SrCaHf2N4 (P4mm)

This crystal was modelled from SrCaTi2N4 (P4mm) by replacing Ti by Hf.

Method
The DFT code relaxed the cell in HSE06, with the DFT code's soft PAW datasets, plane waves to 420 eV, Gaussian smearing of 0.02 eV. A copy was also relaxed with r2SCAN and the machine-learned potential PET-OMAD-S.

Computing times, on virtual CPUs of a shared AMD EPYC server
Method | k-points | One run
HSE06 | 7×7×4 | 70 s on 4 CPUs
r2SCAN | 7×7×4 | 53 s on 1 CPU
r2SCAN+D3(BJ)-ATM | 7×7×4 | 31 s on 1 CPU
r2SCAN0 | 4×4×2 | 85 s on 1 CPU
PET-OMAD-S | n/a | under 1 s on 1 CPU
One run is the wall time to compute the 8-atom cell from scratch, at fixed geometry with those k-points, plus any analysis of its bands, orbitals and charges, which differs between methods. Semilocal runs correct the energies, forces and stresses of r2SCAN0 for a coarse k-mesh, and a single run's time leaves them out.

Properties
Property | HSE06 | r2SCAN | PET-OMAD-S
Band gap (eV) | 2.75 | 2.07 | n/a
Formation energy (eV/atom) | −1.433 | −1.610 | −1.534
Volume per atom (Å³) | 16.20 | 16.19 | 15.89
Harmonic-mean hole mass (m_e) | n/a | 0.62 | n/a
Highest TO phonon at Γ (cm⁻¹) | 762 | 755 | 733

In HSE06 the gap is direct. r2SCAN0 typically makes a semiconductor's gap 0.7 eV too wide. The hybrid r2SCAN0 in a DFT program disagrees on the band gap, giving 3.77 eV.

Stability
At 0 K, HSE06 finds it unstable, with imaginary vibration at the zone centre (down to 60i cm⁻¹).

Structure
The crystal is tetragonal, P4mm (No. 99), with a = 3.979 Å, c = 8.186 Å. Its sites are N 1a (0, 0, 0.321), 1b (1/2, 1/2, 0.002), 2c (0, 1/2, 0.663); Ca 1b (1/2, 1/2, 0.289); Hf 1a (0, 0, 0.564), 1b (1/2, 1/2, 0.757); Sr 1a (0, 0, 0.020). Sr has 5 N at 2.46 to 2.82 Å; Ca has 5 N at 2.35 to 2.83 Å; Hf has 5 N at 1.99 to 2.15 Å.